Relaxed structures: HfTi3Si4

Biaxial strain was applied to HfTi3Si4 in the (001) plane. Positive strain is tensile. Indices refer to the conventional cell of the ordered crystal (Pm). The atoms and the rest of the lattice relaxed, so that the only stress is the imposed one.

HfTi3Si4 (Pm), -2% biaxial strain in the (001) plane, relaxed in PBEsol:
{"group": "Pm", "cell": {"a": 4.934, "b": 3.581, "c": 6.685, "beta": 90.48}, "sites": [["Hf", "1a", 0.8693, 0, 0.8198], ["Si", "1a", 0.1524, 0, 0.4532], ["Si", "1a", 0.3542, 0, 0.962], ["Si", "1b", 0.6427, 0.5, 0.0539], ["Si", "1b", 0.8519, 0.5, 0.5315], ["Ti", "1a", 0.6287, 0, 0.3208], ["Ti", "1b", 0.1283, 0.5, 0.1796], ["Ti", "1b", 0.3726, 0.5, 0.6792]]}

HfTi3Si4 (Pm), +2% biaxial strain in the (001) plane, relaxed in PBEsol:
{"group": "Pm", "cell": {"a": 5.135, "b": 3.727, "c": 6.454, "beta": 90.58}, "sites": [["Hf", "1a", 0.8697, 0, 0.8269], ["Si", "1a", 0.1485, 0, 0.4514], ["Si", "1a", 0.3579, 0, 0.9591], ["Si", "1b", 0.6376, 0.5, 0.0553], ["Si", "1b", 0.8571, 0.5, 0.5328], ["Ti", "1a", 0.6275, 0, 0.3276], ["Ti", "1b", 0.1287, 0.5, 0.1735], ["Ti", "1b", 0.373, 0.5, 0.6733]]}

HfTi3Si4 (Pm), +2% biaxial strain in the (001) plane, other dimensions held, relaxed in PBEsol:
{"group": "Pm", "cell": {"a": 5.135, "b": 3.727, "c": 6.563, "beta": 90.54}, "sites": [["Hf", "1a", 0.8698, 0, 0.8254], ["Si", "1a", 0.1491, 0, 0.4518], ["Si", "1a", 0.3573, 0, 0.9596], ["Si", "1b", 0.6386, 0.5, 0.0548], ["Si", "1b", 0.8561, 0.5, 0.5329], ["Ti", "1a", 0.6279, 0, 0.3259], ["Ti", "1b", 0.1284, 0.5, 0.1749], ["Ti", "1b", 0.3729, 0.5, 0.6747]]}
